Relaxed structures: BaRh2As2

In BaRh2As2, every As atom was replaced by P, Ge, Sb or Bi. Each began in the structure of BaRh2As2, and the atoms and the lattice relaxed within its symmetry.

BaRh2As2 (I4/mmm), relaxed in WC (GPAW):
{"group": "I4/mmm", "cell": {"a": 4.049, "c": 12.798}, "sites": [["As", "4e", 0, 0, 0.3578], ["Ba", "2a", 0, 0, 0], ["Rh", "4d", 0, 0.5, 0.25]]}

BaRh2Sb2 (I4/mmm), relaxed in PBEsol (VASP):
{"group": "I4/mmm", "cell": {"a": 4.239, "c": 13.333}, "sites": [["Ba", "2a", 0, 0, 0], ["Rh", "4d", 0, 0.5, 0.25], ["Sb", "4e", 0, 0, 0.3608]]}

BaRh2Bi2 (I4/mmm), relaxed in PBEsol (VASP):
{"group": "I4/mmm", "cell": {"a": 4.326, "c": 13.588}, "sites": [["Ba", "2a", 0, 0, 0], ["Bi", "4e", 0, 0, 0.3647], ["Rh", "4d", 0, 0.5, 0.25]]}

BaRh2Sb2 (I4/mmm), held on the lattice of BaRh2As2, relaxed in r2SCAN (VASP):
{"group": "I4/mmm", "cell": {"a": 4.054, "c": 13.034}, "sites": [["Ba", "2a", 0, 0, 0], ["Rh", "4d", 0, 0.5, 0.25], ["Sb", "4e", 0, 0, 0.3666]]}

BaRh2Sb2 (I4/mmm), held on the lattice of BaRh2As2, relaxed in PBEsol (VASP):
{"group": "I4/mmm", "cell": {"a": 4.019, "c": 12.799}, "sites": [["Ba", "2a", 0, 0, 0], ["Rh", "4d", 0, 0.5, 0.25], ["Sb", "4e", 0, 0, 0.3694]]}
